Relaxed structures: MgMoN2

In MgMoN2, every Mo atom was replaced by V or W. Each began in the structure of MgMoN2, and the atoms and the lattice relaxed within its symmetry.

MgMoN2 (P63/mmc), relaxed in r2SCAN (VASP):
{"group": "P6_3/mmc", "cell": {"a": 2.911, "c": 10.52}, "sites": [["Mg", "2a", 0, 0, 0], ["Mo", "2c", "1/3", "2/3", 0.25], ["N", "4f", "1/3", "2/3", 0.6271]]}

MgMoN2 (P63/mmc), relaxed in AM05 (VASP):
{"group": "P6_3/mmc", "cell": {"a": 2.895, "c": 10.501}, "sites": [["Mg", "2a", 0, 0, 0], ["Mo", "2c", "1/3", "2/3", 0.25], ["N", "4f", "1/3", "2/3", 0.6282]]}

MgMoN2 (P63/mmc), relaxed in OFR2 (VASP):
{"group": "P6_3/mmc", "cell": {"a": 2.905, "c": 10.51}, "sites": [["Mg", "2a", 0, 0, 0], ["Mo", "2c", "1/3", "2/3", 0.25], ["N", "4f", "1/3", "2/3", 0.6272]]}

MgMoN2 (P63/mmc), relaxed in MS2 (VASP):
{"group": "P6_3/mmc", "cell": {"a": 2.906, "c": 10.512}, "sites": [["Mg", "2a", 0, 0, 0], ["Mo", "2c", "1/3", "2/3", 0.25], ["N", "4f", "1/3", "2/3", 0.6268]]}

MgMoN2 (P63/mmc), relaxed in r2SCANh (VASP):
{"group": "P6_3/mmc", "cell": {"a": 2.901, "c": 10.497}, "sites": [["Mg", "2a", 0, 0, 0], ["Mo", "2c", "1/3", "2/3", 0.25], ["N", "4f", "1/3", "2/3", 0.6275]]}

MgVN2 (P63/mmc), spin-polarized, relaxed in PBEsol (Quantum ESPRESSO):
{"group": "P6_3/mmc", "cell": {"a": 2.849, "c": 10.213}, "sites": [["Mg", "2a", 0, 0, 0], ["N", "4f", "1/3", "2/3", 0.6336], ["V", "2c", "1/3", "2/3", 0.25]]}

MgVN2 (P63/mmc), spin-polarized, relaxed in AM05 (VASP):
{"group": "P6_3/mmc", "cell": {"a": 2.848, "c": 10.205}, "sites": [["Mg", "2a", 0, 0, 0], ["N", "4f", "1/3", "2/3", 0.6335], ["V", "2c", "1/3", "2/3", 0.25]]}

MgVN2 (P63/mmc), spin-polarized, relaxed in OFR2 (VASP):
{"group": "P6_3/mmc", "cell": {"a": 2.857, "c": 10.225}, "sites": [["Mg", "2a", 0, 0, 0], ["N", "4f", "1/3", "2/3", 0.6325], ["V", "2c", "1/3", "2/3", 0.25]]}

MgVN2 (P63/mmc), spin-polarized, relaxed in MS2 (VASP):
{"group": "P6_3/mmc", "cell": {"a": 2.862, "c": 10.249}, "sites": [["Mg", "2a", 0, 0, 0], ["N", "4f", "1/3", "2/3", 0.6319], ["V", "2c", "1/3", "2/3", 0.25]]}

MgWN2 (P63/mmc), relaxed in PBEsol (Quantum ESPRESSO):
{"group": "P6_3/mmc", "cell": {"a": 2.904, "c": 10.555}, "sites": [["Mg", "2a", 0, 0, 0], ["N", "4f", "1/3", "2/3", 0.6275], ["W", "2c", "1/3", "2/3", 0.25]]}

MgWN2 (P63/mmc), relaxed in AM05 (VASP):
{"group": "P6_3/mmc", "cell": {"a": 2.901, "c": 10.547}, "sites": [["Mg", "2a", 0, 0, 0], ["N", "4f", "1/3", "2/3", 0.6275], ["W", "2c", "1/3", "2/3", 0.25]]}

MgWN2 (P63/mmc), relaxed in OFR2 (VASP):
{"group": "P6_3/mmc", "cell": {"a": 2.909, "c": 10.554}, "sites": [["Mg", "2a", 0, 0, 0], ["N", "4f", "1/3", "2/3", 0.6266], ["W", "2c", "1/3", "2/3", 0.25]]}

MgWN2 (P63/mmc), relaxed in MS2 (VASP):
{"group": "P6_3/mmc", "cell": {"a": 2.899, "c": 10.544}, "sites": [["Mg", "2a", 0, 0, 0], ["N", "4f", "1/3", "2/3", 0.6265], ["W", "2c", "1/3", "2/3", 0.25]]}

MgWN2 (P63/mmc), relaxed in r2SCANh (VASP):
{"group": "P6_3/mmc", "cell": {"a": 2.905, "c": 10.54}, "sites": [["Mg", "2a", 0, 0, 0], ["N", "4f", "1/3", "2/3", 0.6269], ["W", "2c", "1/3", "2/3", 0.25]]}

MgVN2 (P63/mmc), held on the lattice of MgMoN2, spin-polarized, relaxed in r2SCAN (VASP):
{"group": "P6_3/mmc", "cell": {"a": 2.911, "c": 10.52}, "sites": [["Mg", "2a", 0, 0, 0], ["N", "4f", "1/3", "2/3", 0.6337], ["V", "2c", "1/3", "2/3", 0.25]]}

MgVN2 (P63/mmc), held on the lattice of MgMoN2, spin-polarized, relaxed in PBEsol (Quantum ESPRESSO):
{"group": "P6_3/mmc", "cell": {"a": 2.897, "c": 10.507}, "sites": [["Mg", "2a", 0, 0, 0], ["N", "4f", "1/3", "2/3", 0.6353], ["V", "2c", "1/3", "2/3", 0.25]]}

MgVN2 (P63/mmc), held on the lattice of MgMoN2, spin-polarized, relaxed in AM05 (VASP):
{"group": "P6_3/mmc", "cell": {"a": 2.895, "c": 10.501}, "sites": [["Mg", "2a", 0, 0, 0], ["N", "4f", "1/3", "2/3", 0.6353], ["V", "2c", "1/3", "2/3", 0.25]]}

MgVN2 (P63/mmc), held on the lattice of MgMoN2, spin-polarized, relaxed in OFR2 (VASP):
{"group": "P6_3/mmc", "cell": {"a": 2.905, "c": 10.51}, "sites": [["Mg", "2a", 0, 0, 0], ["N", "4f", "1/3", "2/3", 0.6341], ["V", "2c", "1/3", "2/3", 0.25]]}

MgVN2 (P63/mmc), held on the lattice of MgMoN2, spin-polarized, relaxed in MS2 (VASP):
{"group": "P6_3/mmc", "cell": {"a": 2.906, "c": 10.512}, "sites": [["Mg", "2a", 0, 0, 0], ["N", "4f", "1/3", "2/3", 0.6335], ["V", "2c", "1/3", "2/3", 0.25]]}
